Relaxed structures: TaSn3SSe7

One point defect at a time was put into TaSn3SSe7: Se vacancy (site 3 of 7); O interstitial. The perfect cell has 24 atoms. Its lattice was held, and the atoms relaxed.

TaSn3SSe7 (Pm), relaxed in rVV10:
{"group": "Pm", "cell": {"a": 6.069, "b": 3.804, "c": 13.736, "beta": 90.48}, "sites": [["S", "1a", 0.2547, 0, 0.1713], ["Se", "1a", 0.2518, 0, 0.6682], ["Se", "1a", 0.7156, 0, 0.8343], ["Se", "1a", 0.7783, 0, 0.3155], ["Se", "1b", 0.2564, 0.5, 0.9195], ["Se", "1b", 0.2688, 0.5, 0.4062], ["Se", "1b", 0.7126, 0.5, 0.5851], ["Se", "1b", 0.7555, 0.5, 0.1048], ["Sn", "1a", 0.9735, 0, 0.4992], ["Sn", "1a", 0.9798, 0, 0.9973], ["Sn", "1b", 0.9872, 0.5, 0.7503], ["Ta", "1b", 0.0657, 0.5, 0.2483]]}

TaSn3SSe7 (Pm), relaxed in r2SCAN+D3(BJ)-ATM:
{"group": "Pm", "cell": {"a": 6.218, "b": 3.721, "c": 13.39, "beta": 90.4}, "sites": [["S", "1b", 0.2364, 0.5, 0.1689], ["Se", "1a", 0.2481, 0, 0.9186], ["Se", "1a", 0.2519, 0, 0.4081], ["Se", "1a", 0.7337, 0, 0.585], ["Se", "1a", 0.7615, 0, 0.0996], ["Se", "1b", 0.2451, 0.5, 0.6684], ["Se", "1b", 0.7353, 0.5, 0.8337], ["Se", "1b", 0.7781, 0.5, 0.3201], ["Sn", "1a", 0.9928, 0, 0.7507], ["Sn", "1b", 0.9838, 0.5, 0.5002], ["Sn", "1b", 0.9876, 0.5, 0.9981], ["Ta", "1a", 0.0457, 0, 0.2486]]}

A neutral Se vacancy (site 3 of 7) in TaSn3SSe7 (Pm), 24-atom cell, relaxed in r2SCAN+D3(BJ):
23
Lattice="-6.1671 3.7158 0.0218 6.1671 3.7158 -0.0218 0.0502 3.7158 -13.379" pbc="T T T"
Se -1.397 5.569 -12.057
Se -1.397 9.294 -12.057
S -4.607 7.432 -11.053
S 1.533 7.432 -11.12
Ta 0.375 5.574 -10.037
Ta 0.375 9.289 -10.037
Se -1.379 3.716 -9.184
Se -1.326 7.432 -9.092
Se -4.583 5.547 -7.877
Se 1.584 5.6 -7.899
Sn -0.269 3.716 -6.82
Sn -0.129 7.432 -6.624
Se 4.454 5.567 -5.552
Se -1.713 5.58 -5.53
Se 1.553 7.432 -4.461
Sn 0 1.96 -3.34
Sn 0 5.472 -3.34
Se 4.629 3.716 -2.32
Se -1.757 3.716 -2.112
Se 1.589 1.882 -1.051
Se 1.589 5.55 -1.051
Sn 6.121 3.716 -0.086
Sn -0.096 3.716 -0.043

A neutral Se vacancy (site 3 of 7) in TaSn3SSe7 (Pm), 24-atom cell, relaxed in rVV10:
23
Lattice="-6.0693 3.8035 0.0255 6.0693 3.8035 -0.0255 0.0563 3.8035 -13.7362" pbc="T T T"
Se -1.409 5.711 -12.327
Se -1.409 9.503 -12.327
S 1.589 7.607 -11.42
S -4.442 7.607 -11.346
Ta 0.487 5.699 -10.296
Ta 0.487 9.515 -10.296
Se -1.279 3.804 -9.408
Se -1.29 7.607 -9.391
Se -4.333 5.608 -8.173
Se 1.736 5.803 -8.198
Sn -0.138 3.804 -6.955
Sn -0.231 7.607 -6.819
Se -1.802 5.684 -5.687
Se 4.267 5.727 -5.713
Se 1.571 7.607 -4.582
Sn -0.124 1.909 -3.41
Sn -0.124 5.698 -3.41
Se 4.367 3.804 -2.321
Se -1.831 3.804 -2.189
Se 1.594 1.915 -1.102
Se 1.594 5.692 -1.102
Sn 5.991 3.804 -0.05
Sn -0.131 3.804 -0.035

A neutral Se vacancy (site 3 of 7) in TaSn3SSe7 (Pm), 24-atom cell, relaxed in r2SCAN+D3(BJ)-ATM:
23
Lattice="-6.2183 3.7205 0.021 6.2183 3.7205 -0.021 0.0489 3.7205 -13.3902" pbc="T T T"
Se -1.396 5.579 -12.073
Se -1.396 9.303 -12.073
S -4.662 7.441 -11.065
S 1.535 7.441 -11.131
Ta 0.373 5.583 -10.044
Ta 0.373 9.299 -10.044
Se -1.381 3.721 -9.194
Se -1.327 7.441 -9.102
Se -4.635 5.554 -7.886
Se 1.583 5.607 -7.907
Sn -0.274 3.721 -6.826
Sn -0.134 7.441 -6.633
Se 4.5 5.572 -5.556
Se -1.719 5.589 -5.535
Se 1.552 7.441 -4.459
Sn -0.01 1.945 -3.339
Sn -0.01 5.496 -3.339
Se 4.674 3.721 -2.306
Se -1.748 3.721 -2.118
Se 1.591 1.882 -1.056
Se 1.591 5.559 -1.056
Sn 6.179 3.721 -0.076
Sn -0.087 3.721 -0.042

A neutral O interstitial in TaSn3SSe7 (Pm), 24-atom cell, relaxed in r2SCAN+D3(BJ):
25
Lattice="-6.1671 3.7158 0.0218 6.1671 3.7158 -0.0218 0.0502 3.7158 -13.379" pbc="T T T"
Se -1.553 5.604 -12.101
Se -1.324 9.369 -12.004
S 1.685 4.28 -11.278
S 1.403 7.281 -11.295
O -4.578 6.477 -10.664
Ta 0.143 5.742 -9.972
Ta 0.324 8.962 -9.968
Se -1.198 3.614 -9.194
Se -1.563 7.397 -9.031
Se 1.56 5.553 -7.879
Se -4.588 5.4 -7.736
Sn -0.07 3.659 -6.722
Sn -0.08 7.363 -6.632
Se -1.66 5.522 -5.566
Se 4.483 5.52 -5.607
Se 1.489 3.692 -4.459
Se 1.502 7.41 -4.429
Sn -0.113 1.848 -3.373
Sn -0.059 5.566 -3.324
Se -1.728 3.729 -2.286
Se 4.495 3.706 -2.22
Se 1.485 1.93 -1.186
Se 1.502 5.596 -1.096
Sn -0.196 3.74 -0.102
Sn -0.067 0.103 -0.022

A neutral O interstitial in TaSn3SSe7 (Pm), 24-atom cell, relaxed in rVV10:
25
Lattice="-6.0693 3.8035 0.0255 6.0693 3.8035 -0.0255 0.0563 3.8035 -13.7362" pbc="T T T"
Se -1.558 5.761 -12.423
Se -1.318 9.597 -12.297
S 1.728 4.468 -11.56
S 1.509 7.382 -11.442
O -4.476 6.693 -11.024
Ta 0.449 9.164 -10.328
Ta 0.009 5.725 -10.197
Se -1.319 3.7 -9.462
Se -1.497 7.636 -9.339
Se 1.565 5.676 -8.167
Se -4.463 5.546 -8.034
Sn -0.101 3.762 -6.877
Sn -0.096 7.535 -6.789
Se -1.745 5.642 -5.677
Se 4.318 5.648 -5.732
Se 1.54 3.765 -4.563
Se 1.544 7.588 -4.532
Sn -0.117 1.897 -3.459
Sn -0.063 5.685 -3.422
Se -1.757 3.817 -2.299
Se 4.341 3.788 -2.285
Se 1.55 1.96 -1.19
Se 1.565 5.736 -1.106
Sn -0.097 0.102 -0.075
Sn -0.156 3.836 -0.091

A neutral O interstitial in TaSn3SSe7 (Pm), 24-atom cell, relaxed in r2SCAN+D3(BJ)-ATM:
25
Lattice="-6.2183 3.7205 0.021 6.2183 3.7205 -0.021 0.0489 3.7205 -13.3902" pbc="T T T"
Se -1.553 5.611 -12.109
Se -1.324 9.378 -12.011
S 1.691 4.285 -11.289
S 1.407 7.29 -11.3
O -4.627 6.486 -10.676
Ta 0.148 5.75 -9.983
Ta 0.329 8.976 -9.977
Se -1.193 3.618 -9.204
Se -1.559 7.407 -9.037
Se 1.559 5.559 -7.882
Se -4.639 5.409 -7.741
Sn -0.073 3.664 -6.727
Sn -0.082 7.372 -6.637
Se -1.665 5.529 -5.573
Se 4.53 5.527 -5.612
Se 1.486 3.698 -4.463
Se 1.499 7.419 -4.431
Sn -0.117 1.85 -3.377
Sn -0.065 5.573 -3.328
Se -1.733 3.734 -2.287
Se 4.541 3.711 -2.22
Se 1.484 1.932 -1.189
Se 1.502 5.603 -1.1
Sn -0.195 3.744 -0.102
Sn -0.068 0.102 -0.024
